Tetragonal Ti2Au2AlIn from first principles

Ti2Au2AlIn was built from TiAuAl (F-43m) by replacing 50% of the Al by Tl in an ordered pattern, then replacing Tl by In.

We optimised the atoms and lattice with plane-wave HSE06 in our DFT code, keeping the symmetry. For comparison we relaxed it with r2SCAN (our DFT code), the hybrid HSEsol+SOC (our DFT code) and the machine-learned potential PET-OMat-S.

Computing times, on virtual CPUs of a shared AMD EPYC server
Method | k-points | One run
HSE06 (our DFT code) | 6×6×4 | 1.7 min on 2 CPUs
r2SCAN (our DFT code) | 6×6×4 | 40 s on 1 CPU
r2SCAN+rVV10 (VASP) | 6×6×4 | not given
MS1 (VASP) | 6×6×4 | not given
HSEsol+SOC (our DFT code) | 4×4×3 | 4.4 min on 2 CPUs
PET-OMat-S | n/a | under 1 s on 1 CPU
PBEsol+DMFT (w2dynamics) | 10×10×6 | not given
One run is the wall time to compute the 6-atom cell from scratch, at fixed geometry with those k-points, plus any analysis of its bands, orbitals and charges, which differs between methods. Semilocal runs correct the energies, forces and stresses of HSEsol+SOC (our DFT code) for a coarse k-mesh, and a single run's time leaves them out. DMFT's k-points and times are for primitive cells, which can have fewer atoms, and one run covers its bands and all the iterations of its loop.

HSEsol is HSE06's screened hybrid on PBEsol in place of PBE.

Band gap (eV): HSE06 gives 0.87, r2SCAN gives 0.67, HSEsol+SOC gives 0.84
Formation energy (eV/atom): HSE06 gives −0.382, r2SCAN gives −0.453, PET-OMat-S gives −0.372
Volume per atom (Å³): HSE06 gives 19.52, r2SCAN gives 19.65, HSEsol+SOC gives 18.97, PET-OMat-S gives 20.03
Bulk modulus (GPa): HSE06 gives 127, r2SCAN gives 124, HSEsol+SOC gives 138, PET-OMat-S gives 106
Harmonic-mean hole mass (m_e): r2SCAN gives 1.33, HSEsol+SOC gives 0.97
Shear modulus (GPa): HSE06 gives 56, r2SCAN gives 54, HSEsol+SOC gives 61, PET-OMat-S gives 47

RPA@r2SCAN in the program VASP has no result, as it didn't converge within the allowed steps. Dynamical mean-field theory (PBEsol+DMFT in w2dynamics; U = 3.7 eV and J = 0.57 eV on Ti d) describes the paramagnet at 600 K. Such results depend on U and J, and a gap is typically 0.6 eV off. The paramagnet is an insulator, whose states are 58% Ti d just below the gap and 87% just above. It has a gap of about 0.5 eV and no large unscreened d moment.

At 0 K, PBEsol in the program VASP finds no imaginary vibration at the zone centre.

The crystal is tetragonal, P-4m2 (No. 115), with a = 4.356 Å, c = 6.173 Å. Its sites are Al 1d (0, 0, 1/2); In 1b (1/2, 1/2, 0); Ti 1a (0, 0, 0), 1c (1/2, 1/2, 1/2); Au 2g (1/2, 0, 0.265).